Relaxed structures: In3Al2Sb5

One point defect at a time was put into In3Al2Sb5: In-on-Al antisite (site 1 of 2); Sb vacancy (site 2 of 5). The perfect cell has 30 atoms. Its lattice was held, and the atoms relaxed.

In3Al2Sb5 (Cm), relaxed in r2SCAN:
{"group": "Cm", "cell": {"a": 7.84, "b": 4.527, "c": 18.671, "beta": 98.05}, "sites": [["Al", "2a", 0.1007, 0.5, 0.8015], ["Al", "2a", 0.3994, 0, 0.1978], ["In", "2a", 0, 0, 0.0006], ["In", "2a", 0.2012, 0, 0.6042], ["In", "2a", 0.299, 0.5, 0.3968], ["Sb", "2a", 0.0515, 0, 0.1541], ["Sb", "2a", 0.1484, 0.5, 0.9457], ["Sb", "2a", 0.2528, 0, 0.7578], ["Sb", "2a", 0.3495, 0.5, 0.5495], ["Sb", "2a", 0.4475, 0, 0.342]]}

In3Al2Sb5 (Cm), relaxed in PBEsol:
{"group": "Cm", "cell": {"a": 7.809, "b": 4.508, "c": 18.56, "beta": 98.06}, "sites": [["Al", "2a", 0.1006, 0.5, 0.8013], ["Al", "2a", 0.3993, 0, 0.1975], ["In", "2a", 0, 0, 0.0006], ["In", "2a", 0.2011, 0, 0.6042], ["In", "2a", 0.2991, 0.5, 0.3968], ["Sb", "2a", 0.0515, 0, 0.1542], ["Sb", "2a", 0.1485, 0.5, 0.9458], ["Sb", "2a", 0.2528, 0, 0.7578], ["Sb", "2a", 0.3495, 0.5, 0.5495], ["Sb", "2a", 0.4476, 0, 0.3422]]}

A neutral In-on-Al antisite (site 1 of 2) in In3Al2Sb5 (Cm), 30-atom cell, relaxed in r2SCAN:
30
Lattice="6.7898 3.9201 0 -6.7898 3.9201 0 0 -2.6134 18.4876" pbc="T T T"
Sb 0.095 0.055 2.802
Sb -2.263 3.812 2.802
Sb 2.168 3.975 2.802
Al -4.526 2.614 3.654
Al 0 2.614 3.654
In 4.527 2.614 3.656
Sb -4.525 2.615 6.322
Sb -0.001 2.615 6.322
Sb 4.527 2.613 6.46
In -2.263 1.332 7.367
In 2.239 1.295 7.366
In 0.024 5.215 7.366
Sb -2.263 1.313 10.181
Sb 2.252 1.301 10.181
Sb 0.012 5.221 10.181
In -0.006 -0.005 11.185
In -2.263 3.926 11.171
In 2.269 3.915 11.185
Sb -0.003 0 14.017
Sb -2.263 3.925 14
Sb 2.266 3.92 14.017
Al -4.521 2.617 14.804
Al -0.005 2.617 14.804
Al 4.527 2.608 14.813
Sb -4.514 2.62 17.463
Sb -0.012 2.62 17.463
Sb 4.527 2.598 17.47
In -6.773 1.314 18.468
In -2.263 1.289 18.467
In 2.246 1.314 18.468

A neutral In-on-Al antisite (site 1 of 2) in In3Al2Sb5 (Cm), 30-atom cell, relaxed in PBEsol:
30
Lattice="6.7624 3.9043 0 -6.7624 3.9043 0 0 -2.6028 18.3765" pbc="T T T"
Sb 0.091 0.052 2.786
Sb -2.254 3.801 2.785
Sb 2.164 3.956 2.786
Al -4.508 2.603 3.628
Al -0.001 2.603 3.628
In 4.508 2.604 3.634
Sb -4.507 2.605 6.287
Sb -0.002 2.605 6.287
Sb 4.508 2.602 6.424
In -2.254 1.326 7.323
In 2.229 1.29 7.322
In 0.025 5.194 7.322
Sb -2.254 1.307 10.121
Sb 2.242 1.295 10.121
Sb 0.012 5.199 10.121
In -0.007 -0.006 11.118
In -2.254 3.911 11.103
In 2.261 3.898 11.118
Sb -0.003 0 13.935
Sb -2.254 3.909 13.917
Sb 2.257 3.904 13.935
Al -4.503 2.607 14.709
Al -0.005 2.607 14.709
Al 4.508 2.598 14.719
Sb -4.496 2.609 17.359
Sb -0.013 2.609 17.359
Sb 4.508 2.588 17.368
In -6.745 1.308 18.356
In -2.254 1.284 18.355
In 2.237 1.308 18.356

A neutral Sb vacancy (site 2 of 5) in In3Al2Sb5 (Cm), 30-atom cell, relaxed in r2SCAN:
29
Lattice="6.7898 3.9201 0 -6.7898 3.9201 0 0 -2.6134 18.4876" pbc="T T T"
In -2.263 3.933 0.064
In 2.281 3.919 0.051
In 6.772 3.919 0.051
Sb 0.012 0.021 2.93
Sb 2.251 3.941 2.93
Sb -2.263 3.909 2.951
Al 4.527 2.625 3.524
Al -4.537 2.622 3.835
Al 0.011 2.622 3.835
Sb -4.584 2.592 6.485
Sb 0.058 2.592 6.485
In -2.263 0.824 7.165
In 2.752 1.487 7.192
In -0.489 5.407 7.192
Sb -2.263 1.312 10.048
Sb 2.285 1.311 10.065
Sb -0.021 5.231 10.065
In -0.022 -0.001 11.091
In -2.263 3.939 11.134
In 2.285 3.919 11.091
Sb 0.011 0.013 13.976
Sb -2.263 3.919 14.007
Sb 2.253 3.933 13.976
Al -4.531 2.618 14.819
Al 0.005 2.618 14.819
Al 4.527 2.629 14.793
Sb -4.534 2.612 17.522
Sb 0.007 2.612 17.522
Sb 4.527 2.627 17.499

A neutral Sb vacancy (site 2 of 5) in In3Al2Sb5 (Cm), 30-atom cell, relaxed in PBEsol:
29
Lattice="6.7624 3.9043 0 -6.7624 3.9043 0 0 -2.6028 18.3765" pbc="T T T"
In -2.254 3.928 0.101
In 2.291 3.88 0.114
In 6.726 3.88 0.114
Sb -0.015 -0.008 2.98
Sb -2.254 3.912 2.967
Sb 2.269 3.897 2.98
Al -4.507 2.603 3.815
Al -0.001 2.603 3.815
Al 4.508 2.593 3.842
Sb -4.505 2.615 6.467
Sb -0.003 2.615 6.467
In -2.254 0.757 7.014
In 2.735 1.596 6.99
In -0.481 5.5 6.99
Sb -2.254 1.284 9.918
Sb 2.277 1.309 9.901
Sb -0.023 5.214 9.901
In -0.009 -0.008 11.007
In -2.254 3.927 11.026
In 2.263 3.897 11.007
Sb 0.012 0.004 13.88
Sb -2.254 3.893 13.9
Sb 2.242 3.908 13.88
Al -4.515 2.599 14.741
Al 0.007 2.599 14.741
Al 4.508 2.607 14.713
Sb -4.532 2.584 17.443
Sb 0.024 2.584 17.443
Sb 4.508 2.613 17.418
